Relaxed structures: Ir3Zn7

Films of Ir3Zn7 with (100) faces were cut to different thicknesses. Each has the bulk's composition, and bare surfaces. Indices refer to the conventional cell of the ordered crystal (C2/m). On the cubic axes of the simpler crystal in which Zn and Ir aren't told apart, (100) is of the type {110}. The in-plane lattice was held at the bulk's, and all atoms relaxed.

Ir3Zn7 (C2/m), relaxed in PBEsol:
{"group": "C2/m", "cell": {"a": 13.583, "b": 3.842, "c": 5.264, "beta": 101.33}, "sites": [["Ir", "2a", 0, 0, 0], ["Ir", "4i", 0.1913, 0, 0.6091], ["Zn", "2c", 0, 0, 0.5], ["Zn", "4i", 0.098, 0.5, 0.8065], ["Zn", "4i", 0.1068, 0.5, 0.3032], ["Zn", "4i", 0.2035, 0, 0.1148]]}

The (100) surface of Ir3Zn7 (C2/m), 6.7 Å film, relaxed in r2SCAN:
10
Lattice="3.8677 0 0 0 5.278 0 0 0 18.4192" pbc="T T F"
Zn 1.934 1.337 6.466
Ir 1.934 3.976 6.806
Zn 0 0.053 7.746
Zn 0 2.621 7.746
Ir 1.934 1.337 9.21
Zn 1.934 3.976 9.21
Zn 0 0.053 10.673
Zn 0 2.621 10.673
Ir 1.934 3.976 11.613
Zn 1.934 1.337 11.953

The (100) surface of Ir3Zn7 (C2/m), 6.7 Å film, relaxed in PBEsol:
10
Lattice="3.8422 0 0 0 5.2639 0 0 0 18.4192" pbc="T T F"
Zn 1.921 1.334 6.466
Ir 1.921 3.966 6.806
Zn 0 0.053 7.761
Zn 0 2.614 7.761
Ir 1.921 1.334 9.21
Zn 1.921 3.966 9.21
Zn 0 0.053 10.658
Zn 0 2.614 10.658
Ir 1.921 3.966 11.614
Zn 1.921 1.334 11.953

The (100) surface of Ir3Zn7 (C2/m), 13.3 Å film, relaxed in r2SCAN:
20
Lattice="3.8677 0 0 0 5.278 0 0 0 25.0779" pbc="T T F"
Zn 1.934 1.288 6.445
Ir 1.934 3.941 6.821
Zn 0 2.591 7.723
Zn 0 0.009 7.759
Ir 1.934 1.309 9.187
Zn 1.934 3.953 9.264
Zn 0 2.583 10.525
Zn 0 5.277 10.607
Ir 1.934 3.896 11.78
Zn 1.934 1.264 11.899
Zn 0 2.747 13.179
Ir 0 0.115 13.298
Zn 1.934 4.012 14.471
Zn 1.934 1.429 14.553
Zn 0 0.059 15.814
Ir 0 2.702 15.89
Zn 1.934 4.003 17.319
Zn 1.934 1.421 17.355
Ir 0 0.071 18.257
Zn 0 2.724 18.633

The (100) surface of Ir3Zn7 (C2/m), 13.3 Å film, relaxed in PBEsol:
20
Lattice="3.8422 0 0 0 5.2639 0 0 0 25.0779" pbc="T T F"
Zn 1.921 1.292 6.454
Ir 1.921 3.937 6.832
Zn 0 2.589 7.748
Zn 0 0.014 7.782
Ir 1.921 1.312 9.195
Zn 1.921 3.947 9.276
Zn 0 2.585 10.531
Zn 0 0.006 10.601
Ir 1.921 3.897 11.793
Zn 1.921 1.271 11.898
Zn 0 2.729 13.18
Ir 0 0.104 13.285
Zn 1.921 1.416 14.547
Zn 1.921 3.995 14.477
Zn 0 0.054 15.802
Ir 0 2.689 15.883
Zn 1.921 1.411 17.329
Zn 1.921 3.986 17.296
Ir 0 0.064 18.246
Zn 0 2.709 18.624

The (100) surface of Ir3Zn7 (C2/m), 20.0 Å film, relaxed in r2SCAN:
30
Lattice="3.8677 0 0 0 5.278 0 0 0 31.7366" pbc="T T F"
Zn 1.934 1.28 6.435
Ir 1.934 3.932 6.808
Zn 0 0 7.75
Zn 0 2.584 7.711
Ir 1.934 1.305 9.181
Zn 1.934 3.95 9.249
Zn 0 2.579 10.508
Zn 0 5.273 10.605
Ir 1.934 3.89 11.761
Zn 1.934 1.253 11.899
Zn 0 2.735 13.156
Ir 0 0.104 13.315
Zn 1.934 3.994 14.442
Zn 1.934 1.395 14.558
Zn 0 0.035 15.868
Ir 0 2.674 15.868
Zn 1.934 3.954 17.178
Zn 1.934 1.354 17.295
Ir 0 5.244 18.422
Zn 0 2.614 18.581
Zn 1.934 4.095 19.838
Ir 1.934 1.459 19.975
Zn 0 0.076 21.132
Zn 0 2.77 21.228
Zn 1.934 1.399 22.488
Ir 1.934 4.044 22.556
Zn 0 0.07 23.987
Zn 0 2.765 24.026
Ir 1.934 1.417 24.928
Zn 1.934 4.069 25.302

The (100) surface of Ir3Zn7 (C2/m), 20.0 Å film, relaxed in PBEsol:
30
Lattice="3.8422 0 0 0 5.2639 0 0 0 31.7366" pbc="T T F"
Zn 1.921 1.271 6.451
Ir 1.921 3.915 6.826
Zn 0 2.57 7.744
Zn 0 5.257 7.78
Ir 1.921 1.296 9.193
Zn 1.921 3.933 9.269
Zn 0 2.573 10.523
Zn 0 5.258 10.607
Ir 1.921 3.887 11.784
Zn 1.921 1.255 11.903
Zn 0 2.715 13.165
Ir 0 0.091 13.313
Zn 1.921 3.978 14.459
Zn 1.921 1.384 14.557
Zn 0 0.035 15.868
Ir 0 2.667 15.868
Zn 1.921 3.95 17.18
Zn 1.921 1.357 17.278
Ir 0 5.244 18.424
Zn 0 2.619 18.571
Zn 1.921 4.079 19.834
Ir 1.921 1.448 19.953
Zn 0 0.076 21.13
Zn 0 2.761 21.214
Zn 1.921 1.401 22.467
Ir 1.921 4.038 22.544
Zn 0 0.077 23.957
Zn 0 2.764 23.993
Ir 1.921 1.419 24.91
Zn 1.921 4.064 25.285
